HfPdFeGa (I-4m2)

HfPdFeGa was modelled from HfPdNiGa (F-43m) by replacing Ni by Fe.

Method
Structure relaxed by PBEsol in our DFT code. Also run on that structure: the hybrid HSE06 (our DFT code) and MGGAC (VASP). Relaxed separately: the machine-learned potential PET-OMat-S.

Computing times, on virtual CPUs of a shared AMD EPYC server
Method | k-points | One run
PBEsol (our DFT code) | 8×8×6 | 2 min on 1 CPU
MGGAC (VASP) | 8×8×6 | not given
r2SCAN (VASP) | 8×8×6 | not given
HSE06 (our DFT code) | 7×7×5 | 1.7 min on 8 CPUs
PET-OMat-S | n/a | under 1 s on 1 CPU
PBEsol+DMFT (w2dynamics) | 12×12×12 | not given
One run is the wall time to compute the 8-atom cell from scratch, at fixed geometry with those k-points, plus any analysis of its bands, orbitals and charges, which differs between methods. DMFT's k-points and times are for primitive cells, which can have fewer atoms, and one run covers its bands and all the iterations of its loop.

The relaxed crystal lies within 0.1 Å of the higher symmetry F-43m. In a test of crystals so near a higher symmetry, about one in twenty had stopped over 1 meV per atom short of its minimum. HSE06 tends to make a metal's bands too wide and its moments too large, so a GGA is often nearer to measurement. MGGAC is a meta-GGA whose exchange comes from a model hole and depends on the kinetic energy density alone. The density of states is a broadened average over interpolated bands, and can be 20% or more from the value at the Fermi level itself. Bulk HfPdFeGa was computed with one antiparallel order, which can lower its symmetry. At its relaxed geometry under PBEsol, the parallel order ends about 55 meV per magnetic atom higher, and no other order was tried. The k-mesh alone can make changes of about 3% in the density of states, so its trend here is hardly resolved.

Properties
Property | Method and value
Formation energy (eV/atom) | PBEsol gives −0.477, PET-OMat-S gives −0.443
Volume per atom (Å³) | PBEsol gives 14.71, PET-OMat-S gives 15.24
Bulk modulus (GPa) | PBEsol gives 169
Density of states within 0.4 eV of E_F (states/eV per atom) | PBEsol gives 0.59, HSE06 gives 0.41, MGGAC gives 0.53
Shear modulus (GPa) | PBEsol gives 53
Debye temperature from elasticity (K) | PBEsol gives 293

It has no band gap in PBEsol. It has none in HSE06 either. Dynamical mean-field theory (PBEsol+DMFT in w2dynamics; U = 6.6 eV and J = 0.82 eV on Fe d; U = 5.1 eV and J = 0.7 eV on Pd d) describes the paramagnet at 600 K. Such results depend on U and J. The paramagnet is a metal whose quasiparticles are damped, so its mass enhancement is rough. It has a mass enhancement of 2.4 and unscreened d moments of up to 1.0 μB.

Stability
At 0 K, PBEsol finds no imaginary vibration at the zone centre, though PET-OMat-S finds almost no stiffness against one strain.

Structure
The crystal is tetragonal, I-4m2 (No. 119), with a = 4.351 Å, c = 6.215 Å. Its sites are Fe 2c (0, 1/2, 1/4); Ga 2b (0, 0, 1/2); Pd 2d (1/2, 0, 1/4); Hf 2a (0, 0, 0).